Relaxed structures: TaP

Films of TaP with (11-20) faces were cut to different thicknesses. Each has the bulk's composition, and bare surfaces. The in-plane lattice was held at the bulk's, and all atoms relaxed.

The (11-20) surface of TaP (P-6m2), 6.6 Å film, relaxed in PBEsol (Quantum ESPRESSO):
8
Lattice="3.3136 0 0 0 5.6866 0 0 0 17.9275" pbc="T T F"
P 1.657 0.967 6.432
Ta 0 2.735 6.766
Ta 0 0.042 8.108
P 1.657 3.838 8.17
P 1.657 0.994 9.757
Ta 0 2.885 9.82
Ta 0 5.578 11.161
P 1.657 3.81 11.495

The (11-20) surface of TaP (P-6m2), 13.1 Å film, relaxed in PBEsol (Quantum ESPRESSO):
16
Lattice="3.3136 0 0 0 5.6866 0 0 0 24.4975" pbc="T T F"
P 1.657 0.964 6.452
Ta 0 2.741 6.723
Ta 0 0.042 8.117
P 1.657 3.836 8.163
P 1.657 0.946 9.791
Ta 0 2.843 9.785
Ta 0 0 11.421
P 1.657 3.793 11.432
P 1.657 0.95 13.065
Ta 0 2.843 13.077
P 1.657 3.789 14.706
Ta 0 5.686 14.712
P 1.657 0.993 16.335
Ta 0 2.885 16.381
Ta 0 5.584 17.774
P 1.657 3.807 18.045

The (11-20) surface of TaP (P-6m2), 16.4 Å film, relaxed in PBEsol (Quantum ESPRESSO):
20
Lattice="3.3136 0 0 0 5.6866 0 0 0 27.7825" pbc="T T F"
P 1.657 0.961 6.454
Ta 0 2.736 6.732
Ta 0 0.043 8.123
P 1.657 3.838 8.165
P 1.657 0.949 9.796
Ta 0 2.844 9.789
Ta 0 0 11.421
P 1.657 3.792 11.433
P 1.657 0.949 13.067
Ta 0 2.843 13.07
Ta 0 0 14.712
P 1.657 3.792 14.715
P 1.657 0.949 16.349
Ta 0 2.843 16.361
Ta 0 0.001 17.994
P 1.657 3.792 17.987
P 1.657 0.994 19.617
Ta 0 2.886 19.66
Ta 0 5.58 21.051
P 1.657 3.804 21.328
